Orthorhombic Gd2LaNi4P4 from first principles

The starting structure is that of La3Ni4Si4 (Immm), with the La on one of its sites replaced by Gd, and Si replaced by P.

VASP relaxed the atoms and the lattice in PBE+U, with PBE PAW potentials (P, Ni_pv, La, Gd), a 520 eV cutoff, Gaussian smearing of 0.1 eV, U = 6 eV on Gd f and 7×7×7 k-points along the computed cell's own vectors. The spins are collinear and spin–orbit coupling is left out, so no moment has an orbital part. An atom's moment is the part within a sphere round it, so the atoms' moments needn't add up to the cell's. In a test, a search of spin orders like the one below ended with antiparallel spins for three in four known antiferromagnets, and with parallel ones for seven in eight ferromagnets.

Computing times, on virtual CPUs of a shared server
Method | k-points | Work | Runs | Total CPU time
PBE+U (VASP) | 7×7×7 | 1 cell of 11 atoms, relaxed | 6 | 61 h
A total includes any relaxation, mostly from another method's geometry, and further runs for band edges, spin states, other properties or references, whose cells and meshes can differ.

The PBE+U formation energy is against the pure elements, each relaxed by the same method, and has no fitted corrections. In a test on known compounds, such values lay typically 0.05 eV per atom from measured enthalpies, and over 0.18 in one case of ten. It doesn't show whether the crystal is stable against other compounds.

The crystal is orthorhombic, Immm (No. 71), with a = 3.939 Å, b = 3.995 Å, c = 23.008 Å. These and the sites are of the conventional cell, and the computed one has 11 atoms.

Element | Site | Position | Spin moment in PBE+U (μB)
P | 4j | 0, 1/2, 0.1958 | −0.02
P | 4i | 0, 0, 0.4458 | −0.01
Ni | 4i | 0, 0, 0.2499 | −0.04
Ni | 4j | 0, 1/2, 0.0980 | −0.02
La | 2a | 0, 0, 0 | 0.00
Gd | 4j | 1/2, 0, 0.1510 | 6.90

Net spin moment of the 11-atom cell: PBE+U gives 14.18 μB
Formation energy: PBE+U gives −1.110 eV/atom
Volume: PBE+U gives 16.46 Å³ per atom

In PBE+U the state given has parallel spins, and no gap or one of under 0.1 eV. Its spins started with sizes of 1.5 μB on Ni and 7 μB on Gd. The crystal was first relaxed from a start with the spin of Gd opposed to those of the 3d metals, and two other patterns of signs were then tried at that geometry. The first state is the one given. The nearest other had antiparallel spins that cancel, and lay 2 meV per atom of Gd above it. So small a difference leaves the true order open. The relaxation kept the symmetry of the atoms and their starting spins. Any distortions of under 0.02 Å were then averaged out.